Relaxed structures: ZrSn2S5Se

The amount of As in ZrSn2S5Se was varied, by putting it in place of one S atom (site 2 of 5) in cells of 63, 36 and 9 atoms. In each cell the atoms and the lattice relaxed.

ZrSn2S5Se (P3m1), relaxed in PBE+D3(BJ) (our DFT code):
{"group": "P3m1", "cell": {"a": 3.685, "c": 17.46}, "sites": [["S", "1b", "1/3", "2/3", 0.5839], ["S", "1b", "1/3", "2/3", 0.9141], ["S", "1c", "2/3", "1/3", 0.0788], ["S", "1c", "2/3", "1/3", 0.4231], ["S", "1c", "2/3", "1/3", 0.7526], ["Se", "1b", "1/3", "2/3", 0.2447], ["Sn", "1a", 0, 0, 0.3383], ["Sn", "1a", 0, 0, 0.6682], ["Zr", "1a", 0, 0, 0.9962]]}

ZrSn2S5Se (P3m1), relaxed in LDA (VASP):
{"group": "P3m1", "cell": {"a": 3.652, "c": 17.199}, "sites": [["S", "1b", "1/3", "2/3", 0.5825], ["S", "1b", "1/3", "2/3", 0.9131], ["S", "1c", "2/3", "1/3", 0.0794], ["S", "1c", "2/3", "1/3", 0.4247], ["S", "1c", "2/3", "1/3", 0.753], ["Se", "1b", "1/3", "2/3", 0.2446], ["Sn", "1a", 0, 0, 0.3389], ["Sn", "1a", 0, 0, 0.6677], ["Zr", "1a", 0, 0, 0.9961]]}

As substituting for S (site 2 of 5) in ZrSn2S5Se (P3m1), 2.86% As, spin-polarized, relaxed in PBE+D3(BJ) (our DFT code):
{"group": "P3", "cell": {"a": 9.781, "c": 17.34}, "sites": [["As", "1a", 0, 0, 0.2399], ["S", "1a", 0, 0, 0.5757], ["S", "1a", 0, 0, 0.9206], ["S", "1c", "2/3", "1/3", 0.0879], ["S", "1c", "2/3", "1/3", 0.4183], ["S", "3d", 0.0954, 0.6211, 0.4165], ["S", "3d", 0.0958, 0.6205, 0.0869], ["S", "3d", 0.1413, 0.4285, 0.9221], ["S", "3d", 0.1415, 0.4351, 0.2471], ["S", "3d", 0.1424, 0.4285, 0.5757], ["S", "3d", 0.2346, 0.0469, 0.0877], ["S", "3d", 0.2385, 0.048, 0.4161], ["S", "3d", 0.4283, 0.2854, 0.5759], ["S", "3d", 0.4301, 0.2859, 0.9227], ["S", "3d", 0.4357, 0.2909, 0.2475], ["Se", "1c", "2/3", "1/3", 0.7551], ["Se", "3d", 0.0954, 0.6194, 0.755], ["Se", "3d", 0.2381, 0.0476, 0.7549], ["Sn", "1b", "1/3", "2/3", 0.3321], ["Sn", "1b", "1/3", "2/3", 0.6607], ["Sn", "3d", 0.0476, 0.8097, 0.6607], ["Sn", "3d", 0.0495, 0.8058, 0.3293], ["Sn", "3d", 0.4754, 0.0969, 0.3331], ["Sn", "3d", 0.4762, 0.0952, 0.6609], ["Zr", "1b", "1/3", "2/3", 0.0049], ["Zr", "3d", 0.0477, 0.8092, 0.0031], ["Zr", "3d", 0.4764, 0.095, 0.0065]]}

As substituting for S (site 2 of 5) in ZrSn2S5Se (P3m1), 5% As, spin-polarized, relaxed in PBE+D3(BJ) (our DFT code):
{"group": "P3m1", "cell": {"a": 7.366, "c": 17.608}, "sites": [["As", "1a", 0, 0, 0.7651], ["S", "1a", 0, 0, 0.08], ["S", "1a", 0, 0, 0.4215], ["S", "1b", "1/3", "2/3", 0.5847], ["S", "1b", "1/3", "2/3", 0.9165], ["S", "3d", 0.0008, 0.5004, 0.4217], ["S", "3d", 0.3313, 0.1657, 0.916], ["S", "3d", 0.3382, 0.1691, 0.5809], ["S", "3d", 0.5006, 0.0012, 0.7511], ["S", "3d", 0.5009, 0.0018, 0.0795], ["Se", "1b", "1/3", "2/3", 0.2443], ["Se", "3d", 0.334, 0.167, 0.2446], ["Sn", "1c", "2/3", "1/3", 0.3382], ["Sn", "1c", "2/3", "1/3", 0.6673], ["Sn", "3d", 0.1647, 0.3295, 0.6659], ["Sn", "3d", 0.1667, 0.3334, 0.3375], ["Zr", "1c", "2/3", "1/3", 0.996], ["Zr", "3d", 0.1669, 0.3339, 0.9983]]}

As substituting for S (site 2 of 5) in ZrSn2S5Se (P3m1), 20% As, relaxed in PBE+D3(BJ) (our DFT code):
9
Lattice="1.8237 -3.1588 0 -3.6474 0 0 0 0 -17.9702" pbc="T T T"
S -1.824 -1.053 -16.546
As 0 -2.106 -13.712
Sn 0 0 -11.831
S -1.824 -1.053 -10.319
S 0 -2.106 -7.521
Sn 0 0 -6.027
Se -1.824 -1.053 -4.379
S 0 -2.106 -1.5
Zr 0 0 -0.046

As substituting for S (site 2 of 5) in ZrSn2S5Se (P3m1), 20% As, relaxed in LDA (VASP):
9
Lattice="1.8072 -3.1302 0 -3.6144 0 0 0 0 -17.7015" pbc="T T T"
S -1.807 -1.043 -16.282
As 0 -2.087 -13.514
Sn 0 0 -11.648
S -1.807 -1.043 -10.141
S 0 -2.087 -7.435
Sn 0 0 -5.944
Se -1.807 -1.043 -4.307
S 0 -2.087 -1.491
Zr 0 0 -0.045
